Cubic Co3IrSb8 from first principles

Co3IrSb8 was modelled from IrSn2 (Fm-3m) by replacing Sn by Sb, then replacing 75% of the Ir by Co in an ordered pattern.

How was it computed?
We optimised the atoms and lattice with plane-wave r2SCAN in our DFT code, keeping the symmetry. For comparison we relaxed it with PBEsol (our DFT code), the machine-learned potential PET-OMat-S and LAK (VASP).

Computing times, on virtual CPUs of a shared AMD EPYC server
Method | k-points | One run
r2SCAN (our DFT code) | 5×5×5 | 33 s on 1 CPU
PBEsol (our DFT code) | 5×5×5 | 22 s on 1 CPU
LAK (VASP) | 5×5×5 | not given
PET-OMat-S | n/a | under 1 s on 1 CPU
PBEsol+DMFT (w2dynamics) | 6×6×6 | not given
One run is the wall time to compute the 12-atom cell from scratch, at fixed geometry with those k-points, plus any analysis of its bands, orbitals and charges, which differs between methods. DMFT's k-points and times are for primitive cells, which can have fewer atoms, and one run covers its bands and all the iterations of its loop.

r2SCAN: This metal's shear constants change too much with the k-mesh or smearing to give. The properties listed below are for a state with no moment on Co. The density of states is a broadened average over interpolated bands, and can be 20% or more from the value at the Fermi level itself.

Where are the atoms?
Cubic, Pm-3m (No. 221), with a = 6.319 Å
Sb 8g (0.247, 0.247, 0.247)
Co 3d (0, 0, 1/2)
Ir 1b (1/2, 1/2, 1/2)

What is known of its stability?
At 0 K, PBEsol finds no imaginary vibration at the zone centre. In r2SCAN it is unstable against its elements.

What does the calculation predict?
Formation energy (eV/atom): r2SCAN gives 0.080, PBEsol gives −0.047, PET-OMat-S gives −0.017, LAK gives 0.193
Volume per atom (Å³): r2SCAN gives 21.03, PBEsol gives 20.59, PET-OMat-S gives 21.37, LAK gives 22.12
Bulk modulus (GPa): r2SCAN gives 109, PBEsol gives 115, PET-OMat-S gives 98
Density of states within 0.4 eV of E_F (states/eV per atom): r2SCAN gives 0.59, PBEsol gives 0.62, LAK gives 0.60

It has no band gap in r2SCAN, and the states at the Fermi level are mainly Co d and Sb p. Dynamical mean-field theory (PBEsol+DMFT in w2dynamics; U = 7.3 eV and J = 0.88 eV on Co d; a static U of 2 eV on Sb p) describes the paramagnet at 600 K. Such results depend on U and J, and some true Mott insulators stay metals. The paramagnet is a Fermi liquid. It has a mass enhancement of 1.2 and no large unscreened d moment.